Relaxed structures: CsKZrF6

Biaxial strain was applied to CsKZrF6 in the (10-10) plane. Positive strain is tensile. Indices refer to the conventional cell of the ordered crystal (P312). The atoms and the rest of the lattice relaxed, so that the only stress is the imposed one.

CsKZrF6 (P312), relaxed in r2SCAN (our DFT code):
{"group": "P312", "cell": {"a": 6.448, "c": 5.788}, "sites": [["Cs", "1a", 0, 0, 0], ["F", "6l", 0.0682, 0.4131, 0.3047], ["K", "1f", "2/3", "1/3", 0.5], ["Zr", "1d", "1/3", "2/3", 0.5]]}

CsKZrF6 (P312), relaxed in LDA (CP2K):
{"group": "P312", "cell": {"a": 6.3, "c": 5.533}, "sites": [["Cs", "1a", 0, 0, 0], ["F", "6l", 0.0638, 0.4099, 0.299], ["K", "1f", "2/3", "1/3", 0.5], ["Zr", "1d", "1/3", "2/3", 0.5]]}

CsKZrF6 (P312), -1.5% biaxial strain in the (10-10) plane, relaxed in r2SCAN (our DFT code):
{"group": "C2", "cell": {"a": 6.352, "b": 11.332, "c": 5.701, "beta": 90.0}, "sites": [["Cs", "2a", 0, 0.9998, 0], ["F", "4c", 0.1173, 0.4644, 0.7007], ["F", "4c", 0.1369, 0.2077, 0.7001], ["F", "4c", 0.2338, 0.8273, 0.6928], ["K", "2b", 0, 0.6629, 0.5], ["Zr", "2b", 0, 0.3331, 0.5]]}

CsKZrF6 (P312), -1.5% biaxial strain in the (10-10) plane, relaxed in PBEsol (our DFT code):
{"group": "C2", "cell": {"a": 6.309, "b": 11.247, "c": 5.73, "beta": 90.0}, "sites": [["Cs", "2a", 0, 0.9996, 0], ["F", "4c", 0.1204, 0.4646, 0.6988], ["F", "4c", 0.1365, 0.2067, 0.6987], ["F", "4c", 0.2334, 0.828, 0.693], ["K", "2b", 0, 0.6631, 0.5], ["Zr", "2b", 0, 0.3331, 0.5]]}

CsKZrF6 (P312), -1.5% biaxial strain in the (10-10) plane, relaxed in LDA (CP2K):
{"group": "C2", "cell": {"a": 6.205, "b": 11.078, "c": 5.45, "beta": 90.0}, "sites": [["Cs", "2a", 0, 0, 0], ["F", "4c", 0.117, 0.4664, 0.7075], ["F", "4c", 0.1397, 0.2063, 0.7065], ["F", "4c", 0.2297, 0.8267, 0.6981], ["K", "2b", 0, 0.6627, 0.5], ["Zr", "2b", 0, 0.333, 0.5]]}

CsKZrF6 (P312), -3% biaxial strain in the (10-10) plane, relaxed in r2SCAN (our DFT code):
{"group": "C2", "cell": {"a": 6.255, "b": 11.49, "c": 5.614, "beta": 90.0}, "sites": [["Cs", "2a", 0, 0.0003, 0], ["F", "4c", 0.1127, 0.4636, 0.7066], ["F", "4c", 0.1354, 0.2093, 0.705], ["F", "4c", 0.2267, 0.8275, 0.6899], ["K", "2b", 0, 0.66, 0.5], ["Zr", "2b", 0, 0.3334, 0.5]]}

CsKZrF6 (P312), -3% biaxial strain in the (10-10) plane, relaxed in PBEsol (our DFT code):
{"group": "C2", "cell": {"a": 6.213, "b": 11.397, "c": 5.643, "beta": 90.0}, "sites": [["Cs", "2a", 0, 0.0001, 0], ["F", "4c", 0.1171, 0.4639, 0.7037], ["F", "4c", 0.1354, 0.2083, 0.7033], ["F", "4c", 0.227, 0.8281, 0.6913], ["K", "2b", 0, 0.6604, 0.5], ["Zr", "2b", 0, 0.3334, 0.5]]}

CsKZrF6 (P312), -3% biaxial strain in the (10-10) plane, relaxed in LDA (CP2K):
{"group": "C2", "cell": {"a": 6.111, "b": 11.239, "c": 5.367, "beta": 90.0}, "sites": [["Cs", "2a", 0, 0.0005, 0], ["F", "4c", 0.1083, 0.4654, 0.7164], ["F", "4c", 0.1369, 0.2074, 0.711], ["F", "4c", 0.2204, 0.8278, 0.6913], ["K", "2b", 0, 0.6594, 0.5], ["Zr", "2b", 0, 0.3334, 0.5]]}

CsKZrF6 (P312), -4.5% biaxial strain in the (10-10) plane, relaxed in r2SCAN (our DFT code):
{"group": "C2", "cell": {"a": 6.158, "b": 11.641, "c": 5.527, "beta": 90.0}, "sites": [["Cs", "2a", 0, 0.001, 0], ["F", "4c", 0.1075, 0.4628, 0.7125], ["F", "4c", 0.1339, 0.2107, 0.71], ["F", "4c", 0.2195, 0.8277, 0.6869], ["K", "2b", 0, 0.6573, 0.5], ["Zr", "2b", 0, 0.3336, 0.5]]}

CsKZrF6 (P312), -4.5% biaxial strain in the (10-10) plane, relaxed in PBEsol (our DFT code):
{"group": "C2", "cell": {"a": 6.117, "b": 11.544, "c": 5.555, "beta": 90.0}, "sites": [["Cs", "2a", 0, 0.0008, 0], ["F", "4c", 0.113, 0.4632, 0.709], ["F", "4c", 0.1342, 0.2097, 0.708], ["F", "4c", 0.2203, 0.8282, 0.6893], ["K", "2b", 0, 0.6579, 0.5], ["Zr", "2b", 0, 0.3336, 0.5]]}

CsKZrF6 (P312), -4.5% biaxial strain in the (10-10) plane, relaxed in LDA (CP2K):
{"group": "C2", "cell": {"a": 6.016, "b": 11.392, "c": 5.284, "beta": 90.0}, "sites": [["Cs", "2a", 0, 0.0013, 0], ["F", "4c", 0.1022, 0.4646, 0.7225], ["F", "4c", 0.1353, 0.2091, 0.7167], ["F", "4c", 0.2132, 0.8277, 0.6883], ["K", "2b", 0, 0.6568, 0.5], ["Zr", "2b", 0, 0.3336, 0.5]]}

CsKZrF6 (P312), -4.5% biaxial strain in the (10-10) plane, other dimensions held, relaxed in r2SCAN (our DFT code):
{"group": "C2", "cell": {"a": 6.158, "b": 11.169, "c": 5.527, "beta": 90.0}, "sites": [["Cs", "2a", 0, 0.0003, 0], ["F", "4c", 0.1104, 0.4658, 0.7137], ["F", "4c", 0.1379, 0.2072, 0.7098], ["F", "4c", 0.2234, 0.8274, 0.693], ["K", "2b", 0, 0.6601, 0.5], ["Zr", "2b", 0, 0.3333, 0.5]]}

CsKZrF6 (P312), -4.5% biaxial strain in the (10-10) plane, other dimensions held, relaxed in PBEsol (our DFT code):
{"group": "C2", "cell": {"a": 6.117, "b": 11.094, "c": 5.555, "beta": 90.0}, "sites": [["Cs", "2a", 0, 0.0004, 0], ["F", "4c", 0.1154, 0.4661, 0.7103], ["F", "4c", 0.1374, 0.206, 0.708], ["F", "4c", 0.2236, 0.8281, 0.6942], ["K", "2b", 0, 0.6605, 0.5], ["Zr", "2b", 0, 0.3332, 0.5]]}

CsKZrF6 (P312), -4.5% biaxial strain in the (10-10) plane, other dimensions held, relaxed in LDA (CP2K):
{"group": "C2", "cell": {"a": 6.016, "b": 10.911, "c": 5.284, "beta": 90.0}, "sites": [["Cs", "2a", 0, 0.0002, 0], ["F", "4c", 0.1051, 0.4679, 0.7242], ["F", "4c", 0.1415, 0.2063, 0.7168], ["F", "4c", 0.2185, 0.8265, 0.6968], ["K", "2b", 0, 0.6596, 0.5], ["Zr", "2b", 0, 0.3333, 0.5]]}
